Relaxed structures: Mo3Ru3Ga2

Biaxial strain was applied to Mo3Ru3Ga2 in the (0001) plane. Positive strain is tensile. Indices refer to the conventional cell of the ordered crystal (R3m). On the cubic axes of the simpler crystal in which Mo and Ru aren't told apart, (0001) is of the type {111}. The atoms and the rest of the lattice relaxed, so that the only stress is the imposed one.

Mo3Ru3Ga2 (R3m), +1% biaxial strain in the (0001) plane, relaxed in r2SCAN:
{"group": "R3m", "cell": {"a": 4.38, "c": 21.064}, "sites": [["Ga", "3a", 0, 0, 0.2491], ["Ga", "3a", 0, 0, 0.7484], ["Mo", "3a", 0, 0, 0.0006], ["Mo", "3a", 0, 0, 0.1227], ["Mo", "3a", 0, 0, 0.4993], ["Ru", "3a", 0, 0, 0.3721], ["Ru", "3a", 0, 0, 0.6242], ["Ru", "3a", 0, 0, 0.8748]]}

Mo3Ru3Ga2 (R3m), +1% biaxial strain in the (0001) plane, relaxed in PBEsol:
{"group": "R3m", "cell": {"a": 4.361, "c": 20.928}, "sites": [["Ga", "3a", 0, 0, 0.2518], ["Ga", "3a", 0, 0, 0.7508], ["Mo", "3a", 0, 0, 0.5006], ["Mo", "3a", 0, 0, 0.8773], ["Mo", "3a", 0, 0, 0.9992], ["Ru", "3a", 0, 0, 0.1254], ["Ru", "3a", 0, 0, 0.3759], ["Ru", "3a", 0, 0, 0.6276]]}

Mo3Ru3Ga2 (R3m), +1% biaxial strain in the (0001) plane, relaxed in HSE06:
{"group": "R3m", "cell": {"a": 4.361, "c": 21.003}, "sites": [["Ga", "3a", 0, 0, 0.2489], ["Ga", "3a", 0, 0, 0.7484], ["Mo", "3a", 0, 0, 0.0013], ["Mo", "3a", 0, 0, 0.1224], ["Mo", "3a", 0, 0, 0.4997], ["Ru", "3a", 0, 0, 0.3717], ["Ru", "3a", 0, 0, 0.6241], ["Ru", "3a", 0, 0, 0.8748]]}

Mo3Ru3Ga2 (R3m), +2% biaxial strain in the (0001) plane, relaxed in r2SCAN:
{"group": "R3m", "cell": {"a": 4.424, "c": 20.893}, "sites": [["Ga", "3a", 0, 0, 0.2492], ["Ga", "3a", 0, 0, 0.7484], ["Mo", "3a", 0, 0, 0.0009], ["Mo", "3a", 0, 0, 0.1225], ["Mo", "3a", 0, 0, 0.4995], ["Ru", "3a", 0, 0, 0.3723], ["Ru", "3a", 0, 0, 0.624], ["Ru", "3a", 0, 0, 0.8745]]}

Mo3Ru3Ga2 (R3m), +2% biaxial strain in the (0001) plane, relaxed in PBEsol:
{"group": "R3m", "cell": {"a": 4.404, "c": 20.746}, "sites": [["Ga", "3a", 0, 0, 0.2492], ["Ga", "3a", 0, 0, 0.7482], ["Mo", "3a", 0, 0, 0.0012], ["Mo", "3a", 0, 0, 0.1224], ["Mo", "3a", 0, 0, 0.4996], ["Ru", "3a", 0, 0, 0.3725], ["Ru", "3a", 0, 0, 0.6238], ["Ru", "3a", 0, 0, 0.8743]]}

Mo3Ru3Ga2 (R3m), +2% biaxial strain in the (0001) plane, relaxed in HSE06:
{"group": "R3m", "cell": {"a": 4.404, "c": 20.841}, "sites": [["Ga", "3a", 0, 0, 0.249], ["Ga", "3a", 0, 0, 0.7484], ["Mo", "3a", 0, 0, 0.0018], ["Mo", "3a", 0, 0, 0.1221], ["Mo", "3a", 0, 0, 0.5], ["Ru", "3a", 0, 0, 0.3719], ["Ru", "3a", 0, 0, 0.6238], ["Ru", "3a", 0, 0, 0.8743]]}

Mo3Ru3Ga2 (R3m), +3% biaxial strain in the (0001) plane, relaxed in r2SCAN:
{"group": "R3m", "cell": {"a": 4.467, "c": 20.733}, "sites": [["Ga", "3a", 0, 0, 0.2515], ["Ga", "3a", 0, 0, 0.7508], ["Mo", "3a", 0, 0, 0.5003], ["Mo", "3a", 0, 0, 0.8778], ["Mo", "3a", 0, 0, 0.9988], ["Ru", "3a", 0, 0, 0.1258], ["Ru", "3a", 0, 0, 0.3762], ["Ru", "3a", 0, 0, 0.6275]]}

Mo3Ru3Ga2 (R3m), +3% biaxial strain in the (0001) plane, relaxed in PBEsol:
{"group": "R3m", "cell": {"a": 4.448, "c": 20.575}, "sites": [["Ga", "3a", 0, 0, 0.2493], ["Ga", "3a", 0, 0, 0.7482], ["Mo", "3a", 0, 0, 0.0016], ["Mo", "3a", 0, 0, 0.1221], ["Mo", "3a", 0, 0, 0.4999], ["Ru", "3a", 0, 0, 0.3727], ["Ru", "3a", 0, 0, 0.6236], ["Ru", "3a", 0, 0, 0.8739]]}

Mo3Ru3Ga2 (R3m), +3% biaxial strain in the (0001) plane, relaxed in HSE06:
{"group": "R3m", "cell": {"a": 4.447, "c": 20.69}, "sites": [["Ga", "3a", 0, 0, 0.249], ["Ga", "3a", 0, 0, 0.7483], ["Mo", "3a", 0, 0, 0.0023], ["Mo", "3a", 0, 0, 0.1218], ["Mo", "3a", 0, 0, 0.5003], ["Ru", "3a", 0, 0, 0.3721], ["Ru", "3a", 0, 0, 0.6236], ["Ru", "3a", 0, 0, 0.8739]]}

Mo3Ru3Ga2 (R3m), +3% biaxial strain in the (0001) plane, other dimensions held, relaxed in r2SCAN:
{"group": "R3m", "cell": {"a": 4.467, "c": 21.247}, "sites": [["Ga", "3a", 0, 0, 0.2519], ["Ga", "3a", 0, 0, 0.7509], ["Mo", "3a", 0, 0, 0.4998], ["Mo", "3a", 0, 0, 0.8779], ["Mo", "3a", 0, 0, 0.9981], ["Ru", "3a", 0, 0, 0.1259], ["Ru", "3a", 0, 0, 0.3763], ["Ru", "3a", 0, 0, 0.628]]}

Mo3Ru3Ga2 (R3m), +3% biaxial strain in the (0001) plane, other dimensions held, relaxed in PBEsol:
{"group": "R3m", "cell": {"a": 4.448, "c": 21.123}, "sites": [["Ga", "3a", 0, 0, 0.2492], ["Ga", "3a", 0, 0, 0.7477], ["Mo", "3a", 0, 0, 0.0028], ["Mo", "3a", 0, 0, 0.1219], ["Mo", "3a", 0, 0, 0.5007], ["Ru", "3a", 0, 0, 0.3722], ["Ru", "3a", 0, 0, 0.6233], ["Ru", "3a", 0, 0, 0.8735]]}

Mo3Ru3Ga2 (R3m), +3% biaxial strain in the (0001) plane, other dimensions held, relaxed in HSE06:
{"group": "R3m", "cell": {"a": 4.447, "c": 21.177}, "sites": [["Ga", "3a", 0, 0, 0.249], ["Ga", "3a", 0, 0, 0.7479], ["Mo", "3a", 0, 0, 0.0032], ["Mo", "3a", 0, 0, 0.1216], ["Mo", "3a", 0, 0, 0.501], ["Ru", "3a", 0, 0, 0.3715], ["Ru", "3a", 0, 0, 0.6233], ["Ru", "3a", 0, 0, 0.8737]]}
